Tetragonal Cs2MoBr5 from first principles

Cs2MoBr5 was derived from Cs2MoF5 (P4/mmm) by replacing F by Br.

Structure relaxed by HSE06 in our DFT code. Also run on that structure: PBEsol+SOC (VASP). Relaxed separately: r2SCAN (our DFT code).

Computing times, on virtual CPUs of a shared AMD EPYC server
Method | k-points | One run
HSE06 (our DFT code) | 5×5×8 | 55 s on 12 CPUs
r2SCAN (our DFT code) | 5×5×8 | 95 s on 1 CPU
PBEsol+SOC (VASP) | 5×5×8 | not given
SCAN (VASP) | 5×5×8 | not given
HISS (our DFT code) | 2×2×3 | 1.9 min on 1 CPU
PBEsol+DMFT (w2dynamics) | 6×4×4 | not given
One run is the wall time to compute the 8-atom cell from scratch, at fixed geometry with those k-points, plus any analysis of its bands, orbitals and charges, which differs between methods. Semilocal runs correct the energies, forces and stresses of HISS (our DFT code) for a coarse k-mesh, and a single run's time leaves them out. DMFT's k-points and times are for primitive cells, which can have fewer atoms, and one run covers its bands and all the iterations of its loop.

A machine-learned potential finds that this structure, once disturbed, distorts and gains at least 7 meV per atom. The formation energy's elemental references include the Br2 molecule. Bulk Cs2MoBr5 was computed with parallel spins. At its relaxed geometry under PBEsol, the lower of two antiparallel starts ends about 55 meV per magnetic atom lower, so the moment, gap and stability given are not the ground state's.

Property | HSE06 | r2SCAN | PBEsol+SOC
Band gap (eV) | 1.56 | 0.57 | 0.00
Formation energy (eV/atom) | −1.442 | −1.554 | n/a
Spin moment per atom (μB) | 0.38 | 0.38 | 0.37
Volume per atom (Å³) | 41.05 | 39.95 | n/a

The hybrid HISS in our DFT code disagrees on the band gap, giving 2.44 eV. Local-orbital PBEsol in the program SIESTA disagrees on the volume per atom, giving 35.56 Å³. Dynamical mean-field theory (PBEsol+DMFT in w2dynamics; U = 3.7 eV and J = 0.53 eV on Mo d; a static U of 3 eV on Br p) describes the paramagnet at 600 K. Such results depend on U and J, and a gap is typically 0.6 eV off. The paramagnet is an insulator, whose states are 71% Mo d just below the gap and 84% just above. It has a gap of about 1.1 eV and unscreened d moments of up to 2.8 μB.

At 0 K, HSE06 finds a vibration that is very soft or unstable, though the hybrid HISS in our DFT code finds no imaginary vibration at the zone centre.

data_Cs2MoBr5
_symmetry_space_group_name_H-M 'P4/mmm'
_symmetry_Int_Tables_number 123
_cell_length_a 7.906
_cell_length_b 7.906
_cell_length_c 5.254
_cell_angle_alpha 90
_cell_angle_beta 90
_cell_angle_gamma 90
loop_
_atom_site_label
_atom_site_fract_x
_atom_site_fract_y
_atom_site_fract_z
Br1 0 0 0.5
Br2 0.2319 0.2319 0
Mo1 0 0 0
Cs1 0 0.5 0.5